Relaxed structures: SrCaH4

The outermost plane of H on both faces of a (010) film of SrCaH4 was replaced by F, Cl or Br. The film has 24 atoms in its cell. They relaxed, at the in-plane lattice that an earlier step gave it.

A (010) film of SrCaH4, about 14 Å thick (on the ordered crystal's own axes), relaxed in PBEsol (GPAW):
24
Lattice="6.0229 0 0 0 3.6759 0 0 0 25.8376" pbc="T T F"
H 5.968 1.838 6.734
Sr 4.543 0 7.096
H 2.15 0 7.161
H 3.817 1.838 8.317
Ca 1.558 1.838 8.431
H 5.918 0 9.079
H 2.944 0 9.842
Ca 4.599 1.838 10.415
H 0.853 1.838 10.569
H 5.102 0 11.622
Sr 1.474 0 11.902
H 3.235 1.838 12.401
H 0.223 1.838 13.437
Sr 4.485 0 13.936
H 2.091 0 14.216
H 3.865 1.838 15.268
Ca 1.587 1.838 15.423
H 5.956 0 15.996
H 2.906 0 16.758
Ca 4.57 1.838 17.407
H 0.806 1.838 17.521
Sr 1.531 0 18.742
H 5.161 0 18.677
H 2.956 1.838 19.103

A (010) film of SrCaH4, about 14 Å thick (on the ordered crystal's own axes), relaxed in PBE (CP2K):
24
Lattice="6.0229 0 0 0 3.6759 0 0 0 25.8376" pbc="T T F"
H 5.973 1.838 6.556
Sr 4.552 0 6.926
H 2.153 0 7.041
H 3.831 1.838 8.203
Ca 1.551 1.838 8.328
H 5.912 0 8.937
H 2.935 0 9.804
Ca 4.583 1.838 10.341
H 0.854 1.838 10.507
H 5.098 0 11.587
Sr 1.479 0 11.888
H 3.238 1.838 12.374
H 0.226 1.838 13.464
Sr 4.491 0 13.949
H 2.087 0 14.25
H 3.866 1.838 15.33
Ca 1.572 1.838 15.497
H 5.946 0 16.034
H 2.9 0 16.9
Ca 4.563 1.838 17.51
H 0.82 1.838 17.635
H 5.164 0 18.797
Sr 1.541 0 18.911
H 2.962 1.838 19.282

A (010) film of SrCaH4, about 14 Å thick (on the ordered crystal's own axes), with F for the outermost H, relaxed in PBEsol (GPAW):
24
Lattice="6.0229 0 0 0 3.6759 0 0 0 25.3698" pbc="T T F"
F 5.974 1.838 6.475
H 2.184 0 6.933
Sr 4.565 0 6.9
H 3.805 1.838 8.108
Ca 1.556 1.838 8.171
H 5.915 0 8.87
H 2.944 0 9.618
Ca 4.586 1.838 10.202
H 0.849 1.838 10.32
H 5.095 0 11.399
Sr 1.464 0 11.659
H 3.223 1.838 12.177
H 0.211 1.838 13.193
Sr 4.476 0 13.711
H 2.083 0 13.971
H 3.86 1.838 15.049
Ca 1.575 1.838 15.168
H 5.955 0 15.751
H 2.904 0 16.499
Ca 4.568 1.838 17.198
H 0.793 1.838 17.262
H 5.196 0 18.437
Sr 1.553 0 18.47
F 2.963 1.838 18.894

A (010) film of SrCaH4, about 14 Å thick (on the ordered crystal's own axes), with F for the outermost H, relaxed in PBE (CP2K):
24
Lattice="6.0229 0 0 0 3.6759 0 0 0 25.3698" pbc="T T F"
F 5.989 1.838 6.25
Sr 4.557 0 6.714
H 2.181 0 6.826
H 3.82 1.838 7.983
Ca 1.548 1.838 8.065
H 5.905 0 8.711
H 2.939 0 9.579
Ca 4.573 1.838 10.119
H 0.851 1.838 10.257
H 5.094 0 11.36
Sr 1.474 0 11.646
H 3.23 1.838 12.146
H 0.218 1.838 13.224
Sr 4.485 0 13.723
H 2.082 0 14.01
H 3.862 1.838 15.113
Ca 1.561 1.838 15.25
H 5.95 0 15.791
H 2.893 0 16.659
Ca 4.56 1.838 17.305
H 0.809 1.838 17.386
H 5.192 0 18.544
Sr 1.546 0 18.656
F 2.978 1.838 19.12

A (010) film of SrCaH4, about 14 Å thick (on the ordered crystal's own axes), with Cl for the outermost H, relaxed in PBEsol (GPAW):
24
Lattice="6.0229 0 0 0 3.6759 0 0 0 25.3698" pbc="T T F"
Cl 0.17 1.838 5.678
Sr 4.4 0 6.764
H 2.128 0 7.125
H 3.83 1.838 8.041
Ca 1.548 1.838 8.21
H 5.85 0 8.751
H 2.956 0 9.647
Ca 4.59 1.838 10.159
H 0.839 1.838 10.334
H 5.113 0 11.374
Sr 1.476 0 11.684
H 3.238 1.838 12.166
H 0.226 1.838 13.204
Sr 4.487 0 13.686
H 2.102 0 13.996
H 3.85 1.838 15.036
Ca 1.578 1.838 15.21
H 5.967 0 15.723
H 2.839 0 16.619
Ca 4.56 1.838 17.16
H 0.819 1.838 17.329
H 5.139 0 18.245
Sr 1.388 0 18.606
Cl 3.182 1.838 19.692

A (010) film of SrCaH4, about 14 Å thick (on the ordered crystal's own axes), with Cl for the outermost H, relaxed in PBE (CP2K):
24
Lattice="6.0229 0 0 0 3.6759 0 0 0 25.3698" pbc="T T F"
Cl 0.197 1.838 5.471
Sr 4.396 0 6.579
H 2.129 0 7.03
H 3.847 1.838 7.907
Ca 1.541 1.838 8.119
H 5.838 0 8.606
H 2.945 0 9.61
Ca 4.576 1.838 10.079
H 0.839 1.838 10.275
H 5.108 0 11.337
Sr 1.48 0 11.673
H 3.241 1.838 12.137
H 0.229 1.838 13.233
Sr 4.492 0 13.697
H 2.096 0 14.033
H 3.851 1.838 15.095
Ca 1.565 1.838 15.291
H 5.957 0 15.76
H 2.826 0 16.764
Ca 4.553 1.838 17.251
H 0.835 1.838 17.463
H 5.141 0 18.34
Sr 1.385 0 18.791
Cl 3.209 1.838 19.899

A (010) film of SrCaH4, about 14 Å thick (on the ordered crystal's own axes), with Br for the outermost H, relaxed in PBEsol (GPAW):
24
Lattice="6.0229 0 0 0 3.6759 0 0 0 25.3698" pbc="T T F"
Br 0.241 1.838 5.453
Sr 4.364 0 6.734
H 2.113 0 7.164
H 3.837 1.838 8.028
Ca 1.545 1.838 8.225
H 5.836 0 8.731
H 2.955 0 9.655
Ca 4.588 1.838 10.151
H 0.834 1.838 10.34
H 5.113 0 11.368
Sr 1.474 0 11.69
H 3.237 1.838 12.164
H 0.226 1.838 13.206
Sr 4.486 0 13.68
H 2.101 0 14.002
H 3.845 1.838 15.029
Ca 1.577 1.838 15.218
H 5.966 0 15.715
H 2.825 0 16.639
Ca 4.557 1.838 17.145
H 0.826 1.838 17.342
H 5.125 0 18.206
Sr 1.353 0 18.635
Br 3.252 1.838 19.916

A (010) film of SrCaH4, about 14 Å thick (on the ordered crystal's own axes), with Br for the outermost H, relaxed in PBE (CP2K):
24
Lattice="6.0229 0 0 0 3.6759 0 0 0 25.3698" pbc="T T F"
Br 0.282 1.838 5.253
Sr 4.356 0 6.544
H 2.115 0 7.071
H 3.852 1.838 7.883
Ca 1.537 1.838 8.135
H 5.82 0 8.584
H 2.943 0 9.617
Ca 4.574 1.838 10.068
H 0.833 1.838 10.282
H 5.107 0 11.33
Sr 1.478 0 11.68
H 3.24 1.838 12.134
H 0.229 1.838 13.236
Sr 4.489 0 13.69
H 2.095 0 14.04
H 3.845 1.838 15.087
Ca 1.563 1.838 15.302
H 5.954 0 15.753
H 2.809 0 16.786
Ca 4.549 1.838 17.235
H 0.84 1.838 17.487
H 5.126 0 18.298
Sr 1.345 0 18.826
Br 3.293 1.838 20.117
